Crystal record: NbV3O8 (Pmmm)

The starting structure is that of VO2 (P4_2/mnm), with 1/4 of the V replaced by Nb in one ordered arrangement.

Method
Quantum ESPRESSO relaxed the cell in PBEsol, with GBRV 1.5 ultrasoft PBEsol pseudopotentials, cutoffs of 40 Ry for the orbitals and 320 Ry for the density, and Gaussian smearing of 0.1 eV. A copy was also relaxed with the machine-learned potential SevenNet-0.

Computing times, on virtual CPUs of a shared server
Method | k-points | One run
PBEsol (Quantum ESPRESSO) | 11×5×5 | 2.8 min on 8 CPUs
SevenNet-0 | n/a | under 1 s on 1 CPU
One run is the wall time to compute the 12-atom cell from scratch, at fixed geometry with those k-points, plus any analysis of its bands, orbitals and charges, which differs between methods.

A machine-learned potential finds that this structure, once disturbed, distorts and gains at least 7 meV per atom. The density of states is a broadened average over interpolated bands, and can be 20% or more from the value at the Fermi level itself. PBEsol often misses the gap of magnetic compounds like this one. The spins were started parallel, and another order may lie lower. The k-mesh alone can make changes of about 3% in the density of states, so its trend here is hardly resolved.

Structure
data_NbV3O8
_symmetry_space_group_name_H-M 'Pmmm'
_symmetry_Int_Tables_number 47
_cell_length_a 2.883
_cell_length_b 6.506
_cell_length_c 6.545
_cell_angle_alpha 90
_cell_angle_beta 90
_cell_angle_gamma 90
loop_
_atom_site_label
_atom_site_fract_x
_atom_site_fract_y
_atom_site_fract_z
O1 0 0 0.3002
O2 0.5 0.3022 0.5
O3 0 0.5 0.207
O4 0.5 0.1969 0
V1 0 0 0
V2 0.5 0 0.5
V3 0 0.5 0.5
Nb1 0.5 0.5 0

Properties
Property | PBEsol | SevenNet-0
Formation energy (eV/atom) | −2.492 | n/a
Spin moment per atom (μB) | 0.31 | n/a
Volume per atom (Å³) | 10.23 | 11.08
Density of states within 0.4 eV of E_F (states/eV per atom) | 0.55 | n/a

It has no band gap in PBEsol, and the states at the Fermi level are mainly V d.

Stability
At 0 K, SevenNet-0 finds it unstable, with imaginary vibration at the zone centre (down to 123i cm⁻¹).